Crystal record: Zr4HF3 (I-42m)

This crystal was modelled from ZrH (P42/mmc) by replacing 75% of the H by F in an ordered pattern.

r2SCAN: meta-GGA DFT (VASP), gave the structure
PBEsol: plane-wave DFT (VASP), relaxed for itself
SevenNet-0: machine-learned potential, relaxed for itself

Computing times, on virtual CPUs of a shared Intel Xeon server
Method | k-points | One run
r2SCAN (VASP) | 9×9×9 | 5.1 min on 6 CPUs
PBEsol (VASP) | 9×9×9 | 3.3 min on 2 CPUs
SevenNet-0 | n/a | under 1 s on 1 CPU
One run is the wall time to compute the 8-atom cell from scratch, at fixed geometry with those k-points, plus any analysis of its bands, orbitals and charges, which differs between methods.

A machine-learned potential finds that this structure, once disturbed, distorts and gains at least 35 meV per atom. The density of states is a broadened average over interpolated bands, and can be 20% or more from the value at the Fermi level itself.

The crystal is tetragonal (I-42m). Its primitive cell in fractional coordinates:
a, b, c = 4.982, 4.982, 6.087 Å; α, β, γ = 114.16°, 114.16°, 90°
F 0.1374 0.6374 0.2749
F 0.6126 0.1126 0.2251
F 0.375 0.875 0.75
H 0.875 0.375 0.75
Zr 0.5358 0.0358 0.5272
Zr 0.9915 0.4915 0.5272
Zr 0.7585 0.7142 0.9728
Zr 0.2142 0.2585 0.9728

Method | Formation energy (eV/atom) | Volume per atom (Å³) | Density of states within 0.4 eV of E_F (states/eV per atom)
r2SCAN | −1.775 | 15.40 | 0.61
PBEsol | −1.619 | 15.03 | 0.62
SevenNet-0 | −1.510 | 15.90 | n/a

It has no band gap in r2SCAN, and the states at the Fermi level are mainly Zr d.

At 0 K, SevenNet-0 finds it unstable, with imaginary vibration at the zone centre (down to 115i cm⁻¹).